Relaxed structures: MoNi2

Films of MoNi2 with (001) faces were cut to different thicknesses. Each has the bulk's composition, and bare surfaces. Indices refer to the conventional cell of the ordered crystal (Immm). On the cubic axes of the simpler crystal in which Ni and Mo aren't told apart, (001) is of the type {110}. The in-plane lattice was held at the bulk's, and all atoms relaxed.

The (001) surface of MoNi2 (Immm), 3.8 Å film, relaxed in PBEsol (GPAW):
3
Lattice="3.6142 0 0 0 2.5912 0 0 0 15.5781" pbc="T T F"
Ni 0 0 6.522
Mo 1.807 1.296 7.789
Ni 0 0 9.056

The (001) surface of MoNi2 (Immm), 7.6 Å film, relaxed in PBEsol (GPAW):
6
Lattice="3.6142 0 0 0 2.5912 0 0 0 19.3863" pbc="T T F"
Ni 0 0 6.59
Mo 1.807 1.296 7.778
Ni 0 0 9.118
Ni 1.807 1.296 10.269
Mo 0 0 11.608
Ni 1.807 1.296 12.797

The (001) surface of MoNi2 (Immm), 11.4 Å film, relaxed in PBEsol (GPAW):
9
Lattice="3.6142 0 0 0 2.5912 0 0 0 23.1945" pbc="T T F"
Ni 0 0 6.592
Mo 1.807 1.296 7.778
Ni 0 0 9.109
Ni 1.807 1.296 10.303
Mo 0 0 11.597
Ni 1.807 1.296 12.891
Ni 0 0 14.085
Mo 1.807 1.296 15.416
Ni 0 0 16.603

The (001) surface of MoNi2 (Immm), 15.2 Å film, relaxed in PBEsol (GPAW):
12
Lattice="3.6142 0 0 0 2.5912 0 0 0 27.0027" pbc="T T F"
Ni 0 0 6.595
Mo 1.807 1.296 7.779
Ni 0 0 9.108
Ni 1.807 1.296 10.301
Mo 0 0 11.596
Ni 1.807 1.296 12.883
Ni 0 0 14.12
Mo 1.807 1.296 15.407
Ni 0 0 16.702
Ni 1.807 1.296 17.895
Mo 0 0 19.224
Ni 1.807 1.296 20.408
